Relaxed structures: In3P2As

In In3P2As, every In atom was replaced by Al or Ga. Each began in the structure of In3P2As, and the atoms and the lattice relaxed within its symmetry.

In3P2As (P-4m2), relaxed in PBEsol (our DFT code):
{"group": "P-4m2", "cell": {"a": 4.208, "c": 17.812}, "sites": [["As", "2e", 0, 0, 0.3313], ["In", "2g", 0, 0.5, 0.0813], ["In", "2g", 0, 0.5, 0.4184], ["In", "2g", 0, 0.5, 0.7558], ["P", "1a", 0, 0, 0], ["P", "1c", 0.5, 0.5, 0.5], ["P", "2f", 0.5, 0.5, 0.1627]]}

In3P2As (P-4m2), relaxed in SCAN+rVV10 (VASP):
{"group": "P-4m2", "cell": {"a": 4.21, "c": 17.757}, "sites": [["As", "2e", 0, 0, 0.3311], ["In", "2g", 0, 0.5, 0.0813], ["In", "2g", 0, 0.5, 0.4181], ["In", "2g", 0, 0.5, 0.7559], ["P", "1a", 0, 0, 0], ["P", "1c", 0.5, 0.5, 0.5], ["P", "2f", 0.5, 0.5, 0.1626]]}

Al3P2As (P-4m2), relaxed in PBEsol (our DFT code):
{"group": "P-4m2", "cell": {"a": 3.916, "c": 16.602}, "sites": [["Al", "2g", 0, 0.5, 0.0813], ["Al", "2g", 0, 0.5, 0.4185], ["Al", "2g", 0, 0.5, 0.756], ["As", "2e", 0, 0, 0.3313], ["P", "1a", 0, 0, 0], ["P", "1c", 0.5, 0.5, 0.5], ["P", "2f", 0.5, 0.5, 0.1626]]}

Al3P2As (P-4m2), relaxed in SCAN+rVV10 (VASP):
{"group": "P-4m2", "cell": {"a": 3.91, "c": 16.566}, "sites": [["Al", "2g", 0, 0.5, 0.081], ["Al", "2g", 0, 0.5, 0.4184], ["Al", "2g", 0, 0.5, 0.7562], ["As", "2e", 0, 0, 0.3311], ["P", "1a", 0, 0, 0], ["P", "1c", 0.5, 0.5, 0.5], ["P", "2f", 0.5, 0.5, 0.1622]]}

Ga3P2As (P-4m2), relaxed in r2SCAN (our DFT code):
{"group": "P-4m2", "cell": {"a": 3.905, "c": 16.564}, "sites": [["As", "2e", 0, 0, 0.3313], ["Ga", "2g", 0, 0.5, 0.0813], ["Ga", "2g", 0, 0.5, 0.4185], ["Ga", "2g", 0, 0.5, 0.7559], ["P", "1a", 0, 0, 0], ["P", "1c", 0.5, 0.5, 0.5], ["P", "2f", 0.5, 0.5, 0.1628]]}

Ga3P2As (P-4m2), relaxed in PBEsol (our DFT code):
{"group": "P-4m2", "cell": {"a": 3.897, "c": 16.527}, "sites": [["As", "2e", 0, 0, 0.3312], ["Ga", "2g", 0, 0.5, 0.0812], ["Ga", "2g", 0, 0.5, 0.4186], ["Ga", "2g", 0, 0.5, 0.7561], ["P", "1a", 0, 0, 0], ["P", "1c", 0.5, 0.5, 0.5], ["P", "2f", 0.5, 0.5, 0.1626]]}

Ga3P2As (P-4m2), held on the lattice of In3P2As, relaxed in r2SCAN (our DFT code):
{"group": "P-4m2", "cell": {"a": 4.226, "c": 17.901}, "sites": [["As", "2e", 0, 0, 0.3312], ["Ga", "2g", 0, 0.5, 0.0812], ["Ga", "2g", 0, 0.5, 0.4182], ["Ga", "2g", 0, 0.5, 0.7557], ["P", "1a", 0, 0, 0], ["P", "1c", 0.5, 0.5, 0.5], ["P", "2f", 0.5, 0.5, 0.1627]]}

Ga3P2As (P-4m2), held on the lattice of In3P2As, relaxed in PBEsol (our DFT code):
{"group": "P-4m2", "cell": {"a": 4.208, "c": 17.811}, "sites": [["As", "2e", 0, 0, 0.3312], ["Ga", "2g", 0, 0.5, 0.0811], ["Ga", "2g", 0, 0.5, 0.4183], ["Ga", "2g", 0, 0.5, 0.756], ["P", "1a", 0, 0, 0], ["P", "1c", 0.5, 0.5, 0.5], ["P", "2f", 0.5, 0.5, 0.1625]]}
